Relaxed structures: ScNi4As2

In ScNi4As2, one Sc atom in 4 was replaced by Y or Zr. All runs used one cell of 28 atoms, in which the atoms and the lattice relaxed.

ScNi4As2 (P42/mnm), relaxed in r2SCAN+rVV10:
{"group": "P4_2/mnm", "cell": {"a": 7.024, "c": 3.698}, "sites": [["As", "4f", 0.2171, 0.7829, 0.5], ["Ni", "8i", 0.0891, 0.3453, 0.5], ["Sc", "2a", 0, 0, 0]]}

Y substituting for Sc in ScNi4As2 (P42/mnm), 1 in 4, relaxed in r2SCAN:
{"group": "Immm", "cell": {"a": 7.429, "b": 10.0, "c": 10.052}, "sites": [["As", "4g", 0, 0.2898, 0], ["As", "4h", 0, 0.2183, 0.5], ["As", "8m", 0.248, 0.5, 0.2784], ["Ni", "8l", 0, 0.1279, 0.285], ["Ni", "8l", 0, 0.3705, 0.2184], ["Ni", "16o", 0.2497, 0.2171, 0.1282], ["Sc", "2b", 0, 0.5, 0.5], ["Sc", "4f", 0.2479, 0, 0.5], ["Y", "2a", 0, 0, 0]]}

Y substituting for Sc in ScNi4As2 (P42/mnm), 1 in 4, relaxed in PBEsol:
{"group": "Immm", "cell": {"a": 7.424, "b": 9.921, "c": 9.975}, "sites": [["As", "4g", 0, 0.29, 0], ["As", "4h", 0, 0.2182, 0.5], ["As", "8m", 0.2483, 0.5, 0.279], ["Ni", "8l", 0, 0.1278, 0.2841], ["Ni", "8l", 0, 0.371, 0.2193], ["Ni", "16o", 0.2495, 0.2182, 0.1279], ["Sc", "2b", 0, 0.5, 0.5], ["Sc", "4f", 0.2479, 0, 0.5], ["Y", "2a", 0, 0, 0]]}

Y substituting for Sc in ScNi4As2 (P42/mnm), 1 in 4, relaxed in r2SCAN+rVV10:
{"group": "Immm", "cell": {"a": 7.41, "b": 9.962, "c": 10.017}, "sites": [["As", "4g", 0, 0.29, 0], ["As", "4h", 0, 0.2182, 0.5], ["As", "8m", 0.248, 0.5, 0.2786], ["Ni", "8l", 0, 0.128, 0.2847], ["Ni", "8l", 0, 0.3705, 0.2186], ["Ni", "16o", 0.2496, 0.2173, 0.1282], ["Sc", "2b", 0, 0.5, 0.5], ["Sc", "4f", 0.2478, 0, 0.5], ["Y", "2a", 0, 0, 0]]}

Zr substituting for Sc in ScNi4As2 (P42/mnm), 1 in 4, relaxed in r2SCAN:
{"group": "Immm", "cell": {"a": 7.425, "b": 9.95, "c": 9.972}, "sites": [["As", "4i", 0, 0, 0.2827], ["As", "4j", 0, 0.5, 0.2176], ["As", "8n", 0.25, 0.2833, 0.5], ["Ni", "8l", 0, 0.217, 0.3723], ["Ni", "8l", 0, 0.2831, 0.1277], ["Ni", "16o", 0.2499, 0.1279, 0.217], ["Sc", "2b", 0, 0.5, 0.5], ["Sc", "4f", 0.2492, 0.5, 0], ["Zr", "2a", 0, 0, 0]]}

Zr substituting for Sc in ScNi4As2 (P42/mnm), 1 in 4, relaxed in PBEsol:
{"group": "Immm", "cell": {"a": 7.42, "b": 9.88, "c": 9.899}, "sites": [["As", "4i", 0, 0, 0.2831], ["As", "4j", 0, 0.5, 0.2173], ["As", "8n", 0.25, 0.2164, 0], ["Ni", "8l", 0, 0.2182, 0.3725], ["Ni", "8l", 0, 0.2822, 0.1275], ["Ni", "16o", 0.2499, 0.1277, 0.218], ["Sc", "2b", 0, 0.5, 0.5], ["Sc", "4f", 0.2493, 0.5, 0], ["Zr", "2a", 0, 0, 0]]}

Zr substituting for Sc in ScNi4As2 (P42/mnm), 1 in 4, relaxed in r2SCAN+rVV10:
{"group": "Immm", "cell": {"a": 7.407, "b": 9.916, "c": 9.935}, "sites": [["As", "4i", 0, 0, 0.283], ["As", "4j", 0, 0.5, 0.2174], ["As", "8n", 0.2499, 0.2834, 0.5], ["Ni", "8l", 0, 0.2174, 0.3722], ["Ni", "8l", 0, 0.2828, 0.1277], ["Ni", "16o", 0.2499, 0.1279, 0.2173], ["Sc", "2b", 0, 0.5, 0.5], ["Sc", "4f", 0.2492, 0.5, 0], ["Zr", "2a", 0, 0, 0]]}
